Relaxed structures: YRhGa

One point defect at a time was put into YRhGa: Ga vacancy; Rh vacancy; Ga-on-Rh antisite. The perfect cell has 24 atoms. Its lattice was held, and the atoms relaxed.

A neutral Ga vacancy in YRhGa (Pnma), 24-atom cell, relaxed in r2SCAN:
23
Lattice="-6.7964 4.3176 0 6.7964 4.3176 0 0 -4.3176 -7.7001" pbc="T T T"
Ga 4.458 1.079 -7.098
Rh -4.981 1.079 -6.939
Rh 1.856 1.079 -6.904
Y -0.123 -1.091 -6.219
Y -0.123 3.25 -6.219
Y -3.502 3.067 -5.385
Y 3.294 3.41 -5.385
Rh 5.193 1.079 -4.66
Rh -1.403 1.079 -4.499
Ga 1.241 1.079 -4.432
Ga 1.048 5.397 -4.395
Ga -1.11 -1.135 -3.287
Ga -1.11 3.294 -3.287
Rh -5.272 3.235 -3.073
Rh 1.524 3.242 -3.073
Y -3.25 1.079 -2.348
Y 3.54 1.079 -2.318
Y 0.123 1.079 -1.504
Y 0.128 5.397 -1.428
Rh -1.88 3.199 -0.81
Rh 4.916 3.277 -0.81
Ga -4.511 3.244 -0.575
Ga 2.285 3.232 -0.575

A neutral Ga vacancy in YRhGa (Pnma), 24-atom cell, relaxed in PBEsol:
23
Lattice="-6.7259 4.2738 0 6.7259 4.2738 0 0 -4.2738 -7.6717" pbc="T T T"
Ga 4.403 1.068 -7.088
Rh -4.916 1.068 -6.905
Rh 1.82 1.068 -6.861
Y -0.133 -1.082 -6.206
Y -0.133 3.219 -6.206
Y -3.473 3.055 -5.355
Y 3.253 3.356 -5.355
Rh 5.133 1.068 -4.649
Rh -1.424 1.068 -4.535
Ga 1.192 1.068 -4.399
Ga 1.036 5.342 -4.384
Ga -1.088 -1.112 -3.279
Ga -1.088 3.249 -3.279
Rh -5.203 3.196 -3.046
Rh 1.523 3.215 -3.046
Y -3.205 1.068 -2.35
Y 3.508 1.068 -2.315
Y 0.129 1.068 -1.481
Y 0.132 5.342 -1.424
Rh -1.847 3.183 -0.81
Rh 4.879 3.228 -0.81
Ga -4.453 3.204 -0.564
Ga 2.273 3.207 -0.564

A neutral Rh vacancy in YRhGa (Pnma), 24-atom cell, relaxed in r2SCAN:
23
Lattice="-6.7964 4.3176 0 6.7964 4.3176 0 0 -4.3176 -7.7001" pbc="T T T"
Ga -2.411 1.079 -7.216
Ga 4.476 1.079 -7.168
Rh 1.851 1.079 -6.852
Rh -4.96 1.079 -6.804
Y -0.178 -1.071 -6.255
Y -0.178 3.229 -6.255
Y 3.178 3.193 -5.305
Y -3.618 3.283 -5.305
Rh 5.264 1.079 -4.708
Ga 1.052 1.079 -4.384
Ga 1.087 5.397 -4.353
Ga -1.032 -1.119 -3.321
Ga -1.032 3.278 -3.321
Rh 1.548 3.209 -3.01
Rh -5.249 3.267 -3.01
Y 3.596 1.079 -2.433
Y -3.238 1.079 -2.339
Y 0.197 1.079 -1.453
Y 0.192 5.397 -1.419
Rh -1.838 3.24 -0.858
Rh 4.959 3.237 -0.858
Ga 2.345 3.222 -0.536
Ga -4.451 3.254 -0.536

A neutral Rh vacancy in YRhGa (Pnma), 24-atom cell, relaxed in PBEsol:
23
Lattice="-6.7259 4.2738 0 6.7259 4.2738 0 0 -4.2738 -7.6717" pbc="T T T"
Ga -2.368 1.068 -7.177
Ga 4.416 1.068 -7.144
Rh -4.908 1.068 -6.784
Rh 1.814 1.068 -6.821
Y -0.18 -1.069 -6.237
Y -0.18 3.206 -6.237
Y 3.142 3.157 -5.281
Y -3.584 3.254 -5.281
Rh 5.2 1.068 -4.689
Ga 1.006 1.068 -4.366
Ga 1.072 5.342 -4.339
Ga -1.02 -1.09 -3.317
Ga -1.02 3.227 -3.317
Rh -5.182 3.232 -2.995
Rh 1.544 3.179 -2.995
Y 3.561 1.068 -2.419
Y -3.194 1.068 -2.347
Y 0.199 1.068 -1.439
Y 0.192 5.342 -1.418
Rh -1.808 3.205 -0.856
Rh 4.918 3.205 -0.856
Ga -4.401 3.215 -0.532
Ga 2.325 3.196 -0.532

A neutral Ga-on-Rh antisite in YRhGa (Pnma), 24-atom cell, relaxed in r2SCAN:
24
Lattice="-6.7964 4.3176 0 6.7964 4.3176 0 0 -4.3176 -7.7001" pbc="T T T"
Ga -2.379 1.079 -7.206
Ga 4.569 1.079 -7.127
Rh 1.97 1.079 -6.947
Rh -4.996 1.079 -6.84
Y -0.13 -1.07 -6.245
Y -0.13 3.229 -6.245
Y 3.215 3.216 -5.306
Y -3.581 3.261 -5.306
Rh 5.298 1.079 -4.678
Ga -1.533 1.079 -4.649
Ga 1.107 1.079 -4.461
Ga 1.111 5.397 -4.366
Ga -1.105 -1.106 -3.312
Ga -1.105 3.265 -3.312
Rh 1.512 3.224 -3.017
Rh -5.284 3.253 -3.017
Y 3.547 1.079 -2.431
Y -3.31 1.079 -2.249
Y 0.153 1.079 -1.499
Y 0.157 5.397 -1.454
Rh -1.856 3.245 -0.823
Rh 4.94 3.232 -0.823
Ga 2.312 3.188 -0.543
Ga -4.484 3.288 -0.543

A neutral Ga-on-Rh antisite in YRhGa (Pnma), 24-atom cell, relaxed in PBEsol:
24
Lattice="-6.7259 4.2738 0 6.7259 4.2738 0 0 -4.2738 -7.6717" pbc="T T T"
Ga -2.356 1.068 -7.182
Ga 4.502 1.068 -7.11
Rh 1.919 1.068 -6.906
Rh -4.95 1.068 -6.813
Y -0.133 -1.065 -6.227
Y -0.133 3.202 -6.227
Y -3.549 3.229 -5.284
Y 3.177 3.182 -5.284
Rh 5.225 1.068 -4.67
Ga -1.534 1.068 -4.644
Ga 1.092 1.068 -4.435
Ga 1.091 5.342 -4.345
Ga -1.082 -1.096 -3.303
Ga -1.082 3.233 -3.303
Rh -5.217 3.222 -2.998
Rh 1.509 3.189 -2.998
Y 3.52 1.068 -2.423
Y -3.271 1.068 -2.251
Y 0.159 1.068 -1.485
Y 0.161 5.342 -1.441
Rh -1.822 3.21 -0.829
Rh 4.903 3.2 -0.829
Ga 2.299 3.159 -0.538
Ga -4.427 3.251 -0.538
